Computed properties of In8Se7S (P3m1)

The starting structure is that of InSe (P-6m2), with 1/8 of the Se replaced by S in one ordered arrangement.

Structure relaxed by PBE+D3(BJ) in the program VASP. Also run on that structure: the hybrid HSE06@PBE (GPAW). Relaxed separately: the machine-learned potential MACE-MPA-0+D3(BJ).

Computing times, on virtual CPUs of a shared server
Method | k-points | One run
PBE+D3(BJ) (VASP) | 7×7×1 | not given
HSE06@PBE (GPAW) | 4×4×1 | 3.2 min on 6 CPUs
MACE-MPA-0+D3(BJ) | n/a | under 1 s on 1 CPU
One run is the wall time to compute the 16-atom cell from scratch, at fixed geometry with those k-points, plus any analysis of its bands, orbitals and charges, which differs between methods.

The formation energy's elemental references include the S8 molecule.

The crystal is trigonal (P3m1). Its primitive cell in POSCAR format:
In8Se7S
1.0
2.0094 0 3.4803
2.0094 0 -3.4803
0 33.0868 0
S Se In
1 7 8
Direct
0 0 0.4212
0 0 0.082
0.6667 0.3333 0.3338
0.6667 0.3333 0.1712
0 0 0.9192
0 0 0.5782
0.6667 0.3333 0.83
0.6667 0.3333 0.6673
0.3333 0.6667 0.2948
0.3333 0.6667 0.2104
0.6667 0.3333 0.4544
0.6667 0.3333 0.0428
0.3333 0.6667 0.7908
0.3333 0.6667 0.7065
0.6667 0.3333 0.9584
0.6667 0.3333 0.539

Property | Method and value
Band gap (eV) | PBE+D3(BJ) gives 0.32, HSE06@PBE gives 0.91
Formation energy (eV/atom) | PBE+D3(BJ) gives −0.488, MACE-MPA-0+D3(BJ) gives −0.514
Volume per atom (Å³) | PBE+D3(BJ) gives 28.92, MACE-MPA-0+D3(BJ) gives 29.83
Bulk modulus (GPa) | MACE-MPA-0+D3(BJ) gives 28

In PBE+D3(BJ) the gap is direct; the valence edge is mainly Se p; the conduction edge is mainly In s, Se p and Se s.

At 0 K, MACE-MPA-0+D3(BJ) finds no imaginary vibration in a supercell of 64 atoms.